Crystal record: Ti2CrCoPt2Al2 (F222)

This crystal was derived from Ti2CrCoPt2Al2 (P-4m2) by rearranging the Al and Ti atoms into a pattern of space group F222.

How was it computed?
We optimised the atoms and lattice with plane-wave PBEsol in VASP, keeping the symmetry. We then ran TM (VASP) on the result. For comparison we relaxed it with the machine-learned potential PET-OMat-S.

Computing times, on virtual CPUs of a shared Intel Xeon server
Method | k-points | One run
PBEsol (VASP) | 6×6×6 | not given
r2SCAN (VASP) | 6×6×6 | not given
TM (VASP) | 6×6×6 | not given
PET-OMat-S | n/a | under 1 s on 1 CPU
PBEsol+DMFT (w2dynamics) | 6×6×6 | 14 min on 16 CPUs
One run is the wall time to compute the 16-atom cell from scratch, at fixed geometry with those k-points, plus any analysis of its bands, orbitals and charges, which differs between methods. DMFT's k-points and times are for primitive cells, which can have fewer atoms, and one run covers its bands and all the iterations of its loop.

TM is Tao and Mo's meta-GGA, which comes from an expansion of the density matrix. Bulk Ti2CrCoPt2Al2 (F222 order) was computed with parallel spins. At its relaxed geometry under PBEsol, one antiparallel start ends within 15 meV per magnetic atom, so the true order is left open.

Where are the atoms?
data_Ti2CrCoPt2Al2
_symmetry_space_group_name_H-M 'F222'
_symmetry_Int_Tables_number 22
_cell_length_a 8.421
_cell_length_b 8.509
_cell_length_c 12.158
_cell_angle_alpha 90
_cell_angle_beta 90
_cell_angle_gamma 90
loop_
_atom_site_label
_atom_site_fract_x
_atom_site_fract_y
_atom_site_fract_z
Al1 0.25 0.25 0.1235
Ti1 0.25 0.25 0.6252
Al2 0 0 0.3722
Ti2 0 0 0.1212
Cr1 0.2442 0 0
Co1 0.0071 0.25 0.75
Pt1 0 0.2567 0
Pt2 0.25 0.0096 0.25

What does the calculation predict?
Property | PBEsol | PET-OMat-S | TM
Formation energy (eV/atom) | −0.659 | −0.651 | n/a
Spin moment per atom (μB) | 0.08 | n/a | 0.13
Volume per atom (Å³) | 13.61 | 14.12 | n/a
Bulk modulus (GPa) | n/a | 168 | n/a

It has no band gap in PBEsol. Dynamical mean-field theory (PBEsol+DMFT in w2dynamics; U = 7.3 eV and J = 0.88 eV on Co d; U = 4.5 eV and J = 0.7 eV on Cr d; U = 3.7 eV and J = 0.57 eV on Ti d) describes the paramagnet at 600 K. Such results depend on U and J. The paramagnet is a Fermi liquid. It has a mass enhancement of 1.5 and no large unscreened d moment.

What is known of its stability?
At 0 K, PET-OMat-S finds no imaginary vibration in a supercell of 64 atoms. In PBEsol another ordering, of space group P-4m2, lies 47 meV/atom lower.